Relaxed structures: HgSe

In HgSe, every Hg atom was replaced by Zn or Pb. Each began in the structure of HgSe, and the atoms and the lattice relaxed within its symmetry.

HgSe (P42/mnm), relaxed in r2SCAN (VASP):
{"group": "P4_2/mnm", "cell": {"a": 7.551, "c": 4.389}, "sites": [["Hg", "4f", 0.1839, 0.1839, 0], ["Se", "4g", 0.179, 0.821, 0]]}

HgSe (P42/mnm), relaxed in PBEsol (VASP):
{"group": "P4_2/mnm", "cell": {"a": 7.512, "c": 4.34}, "sites": [["Hg", "4f", 0.184, 0.184, 0], ["Se", "4g", 0.177, 0.823, 0]]}

HgSe (P42/mnm), relaxed in PBEsol+D3(BJ) (GPAW):
{"group": "P4_2/mnm", "cell": {"a": 7.399, "c": 4.333}, "sites": [["Hg", "4f", 0.1847, 0.1847, 0], ["Se", "4g", 0.1784, 0.8216, 0]]}

HgSe (P42/mnm), relaxed in vdW-DF3-opt2 (Quantum ESPRESSO):
{"group": "P4_2/mnm", "cell": {"a": 7.559, "c": 4.409}, "sites": [["Hg", "4f", 0.1852, 0.1852, 0], ["Se", "4g", 0.1779, 0.8221, 0]]}

ZnSe (P42/mnm), relaxed in r2SCAN (VASP):
{"group": "P4_2/mnm", "cell": {"a": 6.886, "c": 4.034}, "sites": [["Se", "4g", 0.1875, 0.8125, 0], ["Zn", "4f", 0.1736, 0.1736, 0]]}

ZnSe (P42/mnm), relaxed in PBEsol+D3(BJ) (GPAW):
{"group": "P4_2/mnm", "cell": {"a": 6.769, "c": 3.985}, "sites": [["Se", "4g", 0.1878, 0.8122, 0], ["Zn", "4f", 0.1737, 0.1737, 0]]}

ZnSe (P42/mnm), relaxed in vdW-DF3-opt2 (Quantum ESPRESSO):
{"group": "P4_2/mnm", "cell": {"a": 6.892, "c": 4.04}, "sites": [["Se", "4g", 0.1868, 0.8132, 0], ["Zn", "4f", 0.1744, 0.1744, 0]]}

PbSe (P42/mnm), held on the lattice of HgSe, relaxed in r2SCAN (VASP):
{"group": "P4_2/mnm", "cell": {"a": 7.551, "c": 4.389}, "sites": [["Pb", "4f", 0.1495, 0.1495, 0], ["Se", "4g", 0.2142, 0.7858, 0]]}

PbSe (P42/mnm), held on the lattice of HgSe, relaxed in PBEsol (VASP):
{"group": "P4_2/mnm", "cell": {"a": 7.512, "c": 4.34}, "sites": [["Pb", "4f", 0.1491, 0.1491, 0], ["Se", "4g", 0.2125, 0.7875, 0]]}

PbSe (P42/mnm), held on the lattice of HgSe, relaxed in PBEsol+D3(BJ) (GPAW):
{"group": "P4_2/mnm", "cell": {"a": 7.399, "c": 4.333}, "sites": [["Pb", "4f", 0.1488, 0.1488, 0], ["Se", "4g", 0.2148, 0.7852, 0]]}

PbSe (P42/mnm), held on the lattice of HgSe, relaxed in vdW-DF3-opt2 (Quantum ESPRESSO):
{"group": "P4_2/mnm", "cell": {"a": 7.559, "c": 4.409}, "sites": [["Pb", "4f", 0.1502, 0.1502, 0], ["Se", "4g", 0.2133, 0.7867, 0]]}
